Relaxed structures: InGa3Al2N6

One point defect at a time was put into InGa3Al2N6: N-on-Al antisite (site 1 of 2); Al-on-Ga antisite (site 1 of 3); Ga vacancy (site 3 of 3). The perfect cell has 36 atoms. Its lattice was held, and the atoms relaxed.

A neutral N-on-Al antisite (site 1 of 2) in InGa3Al2N6 (Cm), 36-atom cell, relaxed in r2SCAN:
36
Lattice="-4.8119 5.9224 -0.0017 -4.8119 -5.9224 0.0017 0 1.9781 7.384" pbc="T T T"
N -3.209 -3.88 0.201
N -4.811 2.042 0.199
N -1.604 1.99 0.242
N -8.166 -0.849 0.564
N -4.666 -0.849 0.564
N -1.604 -0.893 0.683
Al -3.209 -0.85 1.683
Al -4.811 5.072 1.682
N -6.416 -0.331 1.868
Al -8.176 1.885 2.007
Al -4.656 1.885 2.007
Al -1.604 1.768 2.098
N -6.416 0.789 2.333
N -4.795 -5.085 2.554
N -3.225 0.838 2.552
N -3.209 -2.38 2.895
N -4.811 3.543 2.893
N -6.416 -2.616 3.079
Ga -4.853 -2.252 4.027
Ga -6.416 3.694 4.018
Ga -3.166 3.67 4.026
Ga -3.207 0.58 4.461
Ga -4.813 6.502 4.46
Ga -6.416 0.512 4.644
N -8.017 -0.464 4.866
N -4.815 -0.464 4.866
N -1.604 -0.463 4.862
N -4.805 -3.652 5.442
N -6.416 2.277 5.404
N -3.214 2.27 5.44
Ga -8.045 2.402 6.571
Ga -4.786 2.402 6.571
Ga -1.604 2.373 6.581
In -4.855 -0.714 7.031
In -6.416 5.201 6.974
In -3.165 5.209 7.029

A neutral N-on-Al antisite (site 1 of 2) in InGa3Al2N6 (Cm), 36-atom cell, relaxed in PBE:
36
Lattice="-4.8594 5.9808 0 -4.8594 -5.9808 0 0 1.9998 7.4536" pbc="T T T"
N -3.241 -3.918 0.204
N -1.62 2.012 0.247
N -4.858 2.063 0.204
N -8.253 -0.859 0.569
N -4.706 -0.859 0.569
N -1.62 -0.901 0.691
Al -3.239 -0.859 1.696
Al -4.861 5.122 1.696
N -6.479 -0.33 1.876
Al -8.262 1.907 2.026
Al -4.697 1.907 2.026
Al -1.62 1.784 2.119
N -6.479 0.797 2.337
N -4.843 -5.136 2.572
N -3.256 0.845 2.572
N -3.242 -2.401 2.916
N -4.857 3.58 2.916
N -6.479 -2.642 3.099
Ga -4.905 -2.273 4.061
Ga -6.479 3.73 4.055
Ga -3.194 3.708 4.061
Ga -3.238 0.586 4.503
Ga -4.861 6.567 4.503
Ga -6.479 0.518 4.708
N -8.097 -0.47 4.915
N -4.862 -0.47 4.915
N -1.62 -0.469 4.912
N -4.854 -3.687 5.489
N -6.479 2.304 5.461
N -3.245 2.294 5.489
Ga -8.13 2.427 6.635
Ga -4.828 2.427 6.635
Ga -1.62 2.4 6.643
In -6.479 5.254 7.047
In -4.901 -0.717 7.103
In -3.198 5.264 7.103

A neutral Al-on-Ga antisite (site 1 of 3) in InGa3Al2N6 (Cm), 36-atom cell, relaxed in r2SCAN:
36
Lattice="-4.8119 5.9224 -0.0017 -4.8119 -5.9224 0.0017 0 1.9781 7.384" pbc="T T T"
N -8.018 2.017 0.223
N -4.814 2.017 0.223
N -1.604 2.024 0.226
N -8.018 -0.886 0.668
N -4.814 -0.886 0.668
N -1.604 -0.886 0.666
Al -6.416 -0.823 1.701
Al -3.208 -0.825 1.695
Al -4.812 5.097 1.693
Al -8.017 1.82 2.075
Al -4.815 1.82 2.075
Al -1.604 1.824 2.072
N -4.812 -5.03 2.549
N -3.208 0.893 2.548
N -6.416 0.888 2.592
N -6.416 -2.346 2.897
N -3.21 -2.344 2.898
N -4.81 3.579 2.897
Ga -4.815 -2.215 4.037
Ga -6.416 3.685 4.035
Ga -3.205 3.707 4.035
Al -6.416 0.563 4.443
Ga -3.215 0.568 4.449
Ga -4.805 6.491 4.447
N -1.604 -0.454 4.877
N -7.981 -0.422 4.866
N -4.851 -0.422 4.866
N -4.812 -3.639 5.436
N -6.416 2.23 5.41
N -3.208 2.283 5.434
Ga -8.013 2.383 6.577
Ga -4.819 2.383 6.577
Ga -1.604 2.392 6.584
In -4.812 -0.75 6.976
In -6.416 5.174 6.982
In -3.208 5.172 6.975

A neutral Al-on-Ga antisite (site 1 of 3) in InGa3Al2N6 (Cm), 36-atom cell, relaxed in PBE:
36
Lattice="-4.8594 5.9808 0 -4.8594 -5.9808 0 0 1.9998 7.4536" pbc="T T T"
N -8.098 2.04 0.227
N -4.861 2.04 0.227
N -1.62 2.046 0.23
N -8.097 -0.893 0.678
N -4.861 -0.893 0.678
N -1.62 -0.893 0.676
Al -6.479 -0.83 1.718
Al -3.24 -0.833 1.71
Al -4.859 5.148 1.71
Al -8.096 1.837 2.094
Al -4.862 1.837 2.094
Al -1.62 1.842 2.091
N -4.86 -5.079 2.567
N -6.479 0.896 2.616
N -3.239 0.902 2.567
N -6.479 -2.37 2.918
N -3.242 -2.368 2.919
N -4.857 3.613 2.919
Ga -4.863 -2.235 4.072
Ga -6.479 3.722 4.071
Ga -3.236 3.746 4.072
Al -6.479 0.57 4.485
Ga -3.247 0.574 4.49
Ga -4.852 6.555 4.49
N -1.62 -0.459 4.926
N -8.057 -0.424 4.914
N -4.902 -0.424 4.914
N -4.86 -3.674 5.484
N -6.479 2.249 5.458
N -3.239 2.307 5.484
Ga -8.091 2.41 6.638
Ga -4.867 2.41 6.638
Ga -1.62 2.419 6.647
In -4.86 -0.753 7.046
In -3.239 5.227 7.046
In -6.479 5.229 7.054

A neutral Ga vacancy (site 3 of 3) in InGa3Al2N6 (Cm), 36-atom cell, spin-polarized, relaxed in r2SCAN:
35
Lattice="-4.8119 5.9224 -0.0017 -4.8119 -5.9224 0.0017 0 1.9781 7.384" pbc="T T T"
N -8.011 2.01 0.219
N -4.812 2.022 0.222
N -1.612 2.01 0.219
N -8.011 -0.892 0.687
N -4.812 -0.89 0.653
N -1.613 -0.892 0.687
Al -6.395 -0.803 1.684
Al -3.229 -0.803 1.684
Al -4.812 5.087 1.701
Al -8.024 1.8 2.06
Al -4.812 1.835 2.072
Al -1.6 1.8 2.06
N -6.412 0.894 2.538
N -3.212 0.894 2.538
N -4.812 -5.031 2.553
N -6.589 -2.355 2.76
N -3.035 -2.355 2.76
N -4.812 3.576 2.908
Ga -6.419 3.703 4.052
Ga -3.205 3.703 4.052
Ga -6.454 0.586 4.429
Ga -3.169 0.586 4.429
Ga -4.812 6.491 4.446
N -8.017 -0.457 4.877
N -1.607 -0.457 4.877
N -4.812 -0.212 4.979
N -6.425 2.29 5.435
N -3.199 2.29 5.435
N -4.812 -3.842 5.613
Ga -8.012 2.383 6.59
Ga -4.812 2.385 6.574
Ga -1.611 2.383 6.59
In -4.812 -0.784 6.991
In -6.416 5.179 6.984
In -3.208 5.179 6.984

A neutral Ga vacancy (site 3 of 3) in InGa3Al2N6 (Cm), 36-atom cell, spin-polarized, relaxed in PBE:
35
Lattice="-4.8594 5.9808 0 -4.8594 -5.9808 0 0 1.9998 7.4536" pbc="T T T"
N -8.096 2.032 0.221
N -4.859 2.043 0.225
N -1.623 2.032 0.221
N -8.092 -0.9 0.694
N -4.859 -0.893 0.665
N -1.627 -0.9 0.694
Al -6.46 -0.817 1.705
Al -3.259 -0.817 1.705
Al -4.859 5.14 1.717
Al -8.1 1.829 2.082
Al -1.619 1.829 2.082
Al -4.859 1.851 2.09
N -4.859 -5.077 2.572
N -6.476 0.903 2.557
N -3.243 0.903 2.557
N -6.655 -2.378 2.777
N -3.064 -2.378 2.777
N -4.859 3.612 2.928
Ga -6.492 3.742 4.079
Ga -3.227 3.742 4.079
Ga -6.51 0.591 4.47
Ga -3.208 0.591 4.47
Ga -4.859 6.541 4.484
N -8.093 -0.462 4.927
N -1.626 -0.462 4.927
N -4.859 -0.208 5.031
N -6.491 2.32 5.484
N -3.228 2.32 5.484
N -4.859 -3.909 5.685
Ga -4.859 2.411 6.633
Ga -8.085 2.409 6.657
Ga -1.634 2.409 6.657
In -4.859 -0.779 7.055
In -6.48 5.231 7.056
In -3.238 5.231 7.056
